Relaxed structures: PrTiO2S

In PrTiO2S, every Pr atom was replaced by Y, Nd or Sm. Each began in the structure of PrTiO2S, and the atoms and the lattice relaxed within its symmetry.

YTiO2S (P4/mmm), held on the lattice of PrTiO2S, relaxed in PBE (VASP):
{"group": "P4/mmm", "cell": {"a": 3.97, "c": 4.809}, "sites": [["O", "2e", 0, 0.5, 0.5], ["S", "1c", 0.5, 0.5, 0], ["Ti", "1d", 0.5, 0.5, 0.5], ["Y", "1a", 0, 0, 0]]}
